Relaxed structures: Ti2CN

In Ti2CN, every N atom was replaced by O or As. Each began in the structure of Ti2CN, and the atoms and the lattice relaxed within its symmetry.

Ti2CN (R-3m), relaxed in AM05 (VASP):
{"group": "R-3m", "cell": {"a": 3.002, "c": 14.748}, "sites": [["C", "3a", 0, 0, 0], ["N", "3b", 0, 0, 0.5], ["Ti", "6c", 0, 0, 0.2505]]}

Ti2CO (R-3m), relaxed in AM05 (VASP):
{"group": "R-3m", "cell": {"a": 3.005, "c": 15.035}, "sites": [["C", "3a", 0, 0, 0], ["O", "3b", 0, 0, 0.5], ["Ti", "6c", 0, 0, 0.257]]}

Ti2CO (R-3m), relaxed in r2SCAN (our DFT code):
{"group": "R-3m", "cell": {"a": 3.025, "c": 15.128}, "sites": [["C", "3a", 0, 0, 0], ["O", "3b", 0, 0, 0.5], ["Ti", "6c", 0, 0, 0.2575]]}

Ti2CO (R-3m), relaxed in LDA (CP2K):
{"group": "R-3m", "cell": {"a": 2.976, "c": 14.86}, "sites": [["C", "3a", 0, 0, 0], ["O", "3b", 0, 0, 0.5], ["Ti", "6c", 0, 0, 0.2565]]}

Ti2CAs (R-3m), relaxed in AM05 (VASP):
{"group": "R-3m", "cell": {"a": 3.165, "c": 18.102}, "sites": [["As", "3b", 0, 0, 0.5], ["C", "3a", 0, 0, 0], ["Ti", "6c", 0, 0, 0.2719]]}

Ti2CO (R-3m), held on the lattice of Ti2CN, relaxed in PBEsol (our DFT code):
{"group": "R-3m", "cell": {"a": 3.002, "c": 14.744}, "sites": [["C", "3a", 0, 0, 0], ["O", "3b", 0, 0, 0.5], ["Ti", "6c", 0, 0, 0.2564]]}

Ti2CO (R-3m), held on the lattice of Ti2CN, relaxed in AM05 (VASP):
{"group": "R-3m", "cell": {"a": 3.002, "c": 14.748}, "sites": [["C", "3a", 0, 0, 0], ["O", "3b", 0, 0, 0.5], ["Ti", "6c", 0, 0, 0.2565]]}

Ti2CO (R-3m), held on the lattice of Ti2CN, relaxed in r2SCAN (our DFT code):
{"group": "R-3m", "cell": {"a": 3.023, "c": 14.856}, "sites": [["C", "3a", 0, 0, 0], ["O", "3b", 0, 0, 0.5], ["Ti", "6c", 0, 0, 0.257]]}

Ti2CO (R-3m), held on the lattice of Ti2CN, relaxed in LDA (CP2K):
{"group": "R-3m", "cell": {"a": 2.977, "c": 14.625}, "sites": [["C", "3a", 0, 0, 0], ["O", "3b", 0, 0, 0.5], ["Ti", "6c", 0, 0, 0.2561]]}
